Relaxed structures: Na2S

In Na2S, every S atom was replaced by Se or Te. Each began in the structure of Na2S, and the atoms and the lattice relaxed within its symmetry.

Na2S (Fm-3m), relaxed in PBE+D3(BJ) (CP2K):
{"group": "Fm-3m", "cell": {"a": 6.45}, "sites": [["Na", "8c", 0.25, 0.25, 0.25], ["S", "4a", 0, 0, 0]]}

Na2Se (Fm-3m), relaxed in PBE+D3(BJ) (CP2K):
{"group": "Fm-3m", "cell": {"a": 6.714}, "sites": [["Na", "8c", 0.25, 0.25, 0.25], ["Se", "4a", 0, 0, 0]]}

Na2Se (Fm-3m), held on the lattice of Na2S, relaxed in PBE (VASP):
{"group": "Fm-3m", "cell": {"a": 6.557}, "sites": [["Na", "8c", 0.25, 0.25, 0.25], ["Se", "4a", 0, 0, 0]]}

Na2Se (Fm-3m), held on the lattice of Na2S, relaxed in r2SCAN (VASP):
{"group": "Fm-3m", "cell": {"a": 6.484}, "sites": [["Na", "8c", 0.25, 0.25, 0.25], ["Se", "4a", 0, 0, 0]]}

Na2Se (Fm-3m), held on the lattice of Na2S, relaxed in PBE+D3(BJ) (CP2K):
{"group": "Fm-3m", "cell": {"a": 6.45}, "sites": [["Na", "8c", 0.25, 0.25, 0.25], ["Se", "4a", 0, 0, 0]]}
